Relaxed structures: In

In pure In, a fraction x of the In atoms was replaced by Sb. Every composition used one cell of 8 atoms, and the atoms and the lattice relaxed.

In (I4/mmm), relaxed in PBE:
{"group": "I4/mmm", "cell": {"a": 3.933, "c": 3.577}, "sites": [["In", "2b", 0, 0, 0.5]]}

In5Sb3 (I4/mmm), unstable to distortion according to a learned potential, relaxed in r2SCAN:
{"group": "I4/mmm", "cell": {"a": 8.115, "c": 6.579}, "sites": [["In", "2b", 0, 0, 0.5], ["In", "8f", 0.25, 0.25, 0.25], ["Sb", "2a", 0, 0, 0], ["Sb", "4c", 0, 0.5, 0]]}

InSb (P4/mmm), relaxed in PBE:
{"group": "P4/mmm", "cell": {"a": 4.08, "c": 3.339}, "sites": [["In", "1b", 0, 0, 0.5], ["Sb", "1c", 0.5, 0.5, 0]]}

InSb (P4/mmm), relaxed in r2SCAN:
{"group": "P4/mmm", "cell": {"a": 4.09, "c": 3.252}, "sites": [["In", "1c", 0.5, 0.5, 0], ["Sb", "1b", 0, 0, 0.5]]}

InSb7 (Im-3m), unstable to distortion according to a learned potential, relaxed in r2SCAN:
{"group": "Im-3m", "cell": {"a": 7.558}, "sites": [["In", "2a", 0, 0, 0], ["Sb", "6b", 0, 0, 0.5], ["Sb", "8c", 0.25, 0.25, 0.25]]}
